Crystal record: CaCuP2 (Cmcm)

The starting structure is a calculated one from the Alexandria database (agm002306051).

Method
Structure relaxed by r2SCAN in our DFT code. Relaxed separately: PBEsol (our DFT code) and the machine-learned potential MACE-MPA-0.

Computing times, on virtual CPUs of a shared AMD EPYC server
Method | k-points | One run
r2SCAN (our DFT code) | 9×9×8 | 1.8 min on 1 CPU
r2SCAN (VASP) | 9×9×8 | not given
PBEsol (our DFT code) | 9×9×8 | 60 s on 1 CPU
TM (VASP) | 9×9×8 | not given
r2SCAN (our DFT code, second run) | 9×9×8 | 60 s on 1 CPU
HSE06 (our DFT code) | 9×9×8 | 61 s on 12 CPUs
MACE-MPA-0 | n/a | under 1 s on 1 CPU
One run is the wall time to compute the 8-atom cell from scratch, at fixed geometry with those k-points, plus any analysis of its bands, orbitals and charges, which differs between methods.

The formation energy's elemental references include orthorhombic P. The density of states is a broadened average over interpolated bands, and can be 20% or more from the value at the Fermi level itself.

Structure
The crystal is orthorhombic (Cmcm). Its primitive cell in POSCAR format:
CaCuP2
1.0
2.0656 -7.773 0
2.0656 7.773 0
0 0 4.3209
P Ca Cu
4 2 2
Direct
0.5294 0.4706 0.75
0.4706 0.5294 0.25
0.2523 0.7477 0.75
0.7477 0.2523 0.25
0.8959 0.1041 0.75
0.1041 0.8959 0.25
0.6781 0.3219 0.75
0.3219 0.6781 0.25

Properties
Property | r2SCAN | PBEsol | MACE-MPA-0
Formation energy (eV/atom) | −0.674 | −0.656 | −0.568
Volume per atom (Å³) | 17.34 | 16.86 | 17.61
Bulk modulus (GPa) | n/a | 90 | n/a
Density of states at E_F (states/eV per atom) | 0.25 | 0.25 | n/a

It has no band gap in r2SCAN. It has none in HSE06 either.

Stability
At 0 K, PBEsol finds no imaginary vibration at the zone centre, though MACE-MPA-0 finds it unstable, with imaginary vibration at the zone centre (down to 47i cm⁻¹).